RbHg4As3 (P4/mmm)

This crystal was built from CsHg4As3 (P4/mmm; itself made from CsCd4As3 by substitution) by replacing Cs by Rb.

We optimised the atoms and lattice with plane-wave PBE in VASP, keeping the symmetry. For comparison we relaxed it with the machine-learned potential PET-OMat-S.

Computing times, on virtual CPUs of a shared server
Method | k-points | One run
PBE (VASP) | 8×8×4 | 3.9 min on 1 CPU
LAK (VASP) | 8×8×4 | 8 min on 2 CPUs
PET-OMat-S | n/a | under 1 s on 1 CPU
One run is the wall time to compute the 8-atom cell from scratch, at fixed geometry with those k-points, plus any analysis of its bands, orbitals and charges, which differs between methods.

The cell's proportions changed by 35% as it relaxed. The density of states is a broadened average over interpolated bands, and can be 20% or more from the value at the Fermi level itself.

The crystal is tetragonal (P4/mmm). Its primitive cell in fractional coordinates:
a, b, c = 5.247, 5.247, 8.022 Å; α, β, γ = 90°, 90°, 90°
As 0.5 0.5 0.6561
As 0.5 0.5 0.3439
As 0 0 0
Rb 0 0 0.5
Hg 0.5 0 0.8121
Hg 0 0.5 0.8121
Hg 0.5 0 0.1879
Hg 0 0.5 0.1879

Method | Formation energy (eV/atom) | Volume per atom (Å³) | Bulk modulus (GPa) | Density of states at E_F (states/eV per atom)
PBE | −0.013 | 27.61 | n/a | 0.39
PET-OMat-S | −0.007 | 27.77 | 31 | n/a

It has no band gap in PBE, and the states at the Fermi level are mainly As p and Hg s. Local-orbital PBEsol in the program SIESTA disagrees on the volume per atom, giving 24.20 Å³.

At 0 K, PET-OMat-S finds no imaginary vibration in a supercell of 64 atoms.